Relaxed structures: GeSiCSn

In GeSiCSn, every Ge atom was replaced by V, Hf or Pb. Each began in the structure of GeSiCSn, and the atoms and the lattice relaxed within its symmetry.

GeSiCSn (P3m1), relaxed in rev-vdW-DF2 (VASP):
{"group": "P3m1", "cell": {"a": 3.742, "c": 6.236}, "sites": [["C", "1b", "1/3", "2/3", 0.8492], ["Ge", "1c", "2/3", "1/3", 0.3919], ["Si", "1b", "1/3", "2/3", 0.5428], ["Sn", "1c", "2/3", "1/3", 0.9661]]}

GeSiCSn (P3m1), relaxed in PBE (SIESTA):
{"group": "P3m1", "cell": {"a": 3.778, "c": 6.275}, "sites": [["C", "1b", "1/3", "2/3", 0.8492], ["Ge", "1c", "2/3", "1/3", 0.3928], ["Si", "1b", "1/3", "2/3", 0.5417], ["Sn", "1c", "2/3", "1/3", 0.9662]]}

VSiCSn (P3m1), spin-polarized, unstable to distortion according to a learned potential, relaxed in PBEsol (GPAW):
{"group": "P3m1", "cell": {"a": 3.324, "c": 7.217}, "sites": [["C", "1b", "1/3", "2/3", 0.8355], ["Si", "1b", "1/3", "2/3", 0.5864], ["Sn", "1c", "2/3", "1/3", 0.9708], ["V", "1c", "2/3", "1/3", 0.3574]]}

VSiCSn (P3m1), spin-polarized, unstable to distortion according to a learned potential, relaxed in rev-vdW-DF2 (VASP):
{"group": "P3m1", "cell": {"a": 3.365, "c": 7.247}, "sites": [["C", "1b", "1/3", "2/3", 0.8338], ["Si", "1b", "1/3", "2/3", 0.5861], ["Sn", "1c", "2/3", "1/3", 0.9708], ["V", "1c", "2/3", "1/3", 0.3593]]}

VSiCSn (P3m1), spin-polarized, unstable to distortion according to a learned potential, relaxed in PBE (SIESTA):
{"group": "P3m1", "cell": {"a": 3.402, "c": 7.305}, "sites": [["C", "1b", "1/3", "2/3", 0.835], ["Si", "1b", "1/3", "2/3", 0.5867], ["Sn", "1c", "2/3", "1/3", 0.9697], ["V", "1c", "2/3", "1/3", 0.3587]]}

HfSiCSn (P3m1), unstable to distortion according to a learned potential, relaxed in PBEsol (GPAW):
{"group": "P3m1", "cell": {"a": 3.303, "c": 7.777}, "sites": [["C", "1b", "1/3", "2/3", 0.8361], ["Hf", "1c", "2/3", "1/3", 0.3452], ["Si", "1b", "1/3", "2/3", 0.6062], ["Sn", "1c", "2/3", "1/3", 0.9626]]}

HfSiCSn (P3m1), unstable to distortion according to a learned potential, relaxed in rev-vdW-DF2 (VASP):
{"group": "P3m1", "cell": {"a": 3.333, "c": 7.819}, "sites": [["C", "1b", "1/3", "2/3", 0.8345], ["Hf", "1c", "2/3", "1/3", 0.3459], ["Si", "1b", "1/3", "2/3", 0.6063], ["Sn", "1c", "2/3", "1/3", 0.9633]]}

HfSiCSn (P3m1), unstable to distortion according to a learned potential, relaxed in PBE (SIESTA):
{"group": "P3m1", "cell": {"a": 3.366, "c": 7.837}, "sites": [["C", "1b", "1/3", "2/3", 0.8357], ["Hf", "1c", "2/3", "1/3", 0.3462], ["Si", "1b", "1/3", "2/3", 0.6054], ["Sn", "1c", "2/3", "1/3", 0.9627]]}

PbSiCSn (P3m1), unstable to distortion according to a learned potential, relaxed in PBEsol (GPAW):
{"group": "P3m1", "cell": {"a": 3.418, "c": 8.503}, "sites": [["C", "1b", "1/3", "2/3", 0.8444], ["Pb", "1c", "2/3", "1/3", 0.3204], ["Si", "1b", "1/3", "2/3", 0.6329], ["Sn", "1c", "2/3", "1/3", 0.9523]]}

PbSiCSn (P3m1), unstable to distortion according to a learned potential, relaxed in rev-vdW-DF2 (VASP):
{"group": "P3m1", "cell": {"a": 3.464, "c": 8.62}, "sites": [["C", "1b", "1/3", "2/3", 0.843], ["Pb", "1c", "2/3", "1/3", 0.3199], ["Si", "1b", "1/3", "2/3", 0.635], ["Sn", "1c", "2/3", "1/3", 0.9521]]}

PbSiCSn (P3m1), unstable to distortion according to a learned potential, relaxed in PBE (SIESTA):
{"group": "P3m1", "cell": {"a": 3.511, "c": 8.665}, "sites": [["C", "1b", "1/3", "2/3", 0.8443], ["Pb", "1c", "2/3", "1/3", 0.3199], ["Si", "1b", "1/3", "2/3", 0.6347], ["Sn", "1c", "2/3", "1/3", 0.9511]]}

HfSiCSn (P3m1), held on the lattice of GeSiCSn, relaxed in PBEsol (GPAW):
{"group": "P3m1", "cell": {"a": 3.708, "c": 6.182}, "sites": [["C", "1b", "1/3", "2/3", 0.2182], ["Hf", "1c", "2/3", "1/3", 0.2429], ["Si", "1b", "1/3", "2/3", 0.527], ["Sn", "1c", "2/3", "1/3", 0.7619]]}

HfSiCSn (P3m1), held on the lattice of GeSiCSn, relaxed in rev-vdW-DF2 (VASP):
{"group": "P3m1", "cell": {"a": 3.742, "c": 6.236}, "sites": [["C", "1b", "1/3", "2/3", 0.2192], ["Hf", "1c", "2/3", "1/3", 0.2432], ["Si", "1b", "1/3", "2/3", 0.526], ["Sn", "1c", "2/3", "1/3", 0.7616]]}

HfSiCSn (P3m1), held on the lattice of GeSiCSn, relaxed in PBE (SIESTA):
{"group": "P3m1", "cell": {"a": 3.778, "c": 6.274}, "sites": [["C", "1b", "1/3", "2/3", 0.2199], ["Hf", "1c", "2/3", "1/3", 0.2443], ["Si", "1b", "1/3", "2/3", 0.5266], ["Sn", "1c", "2/3", "1/3", 0.7592]]}
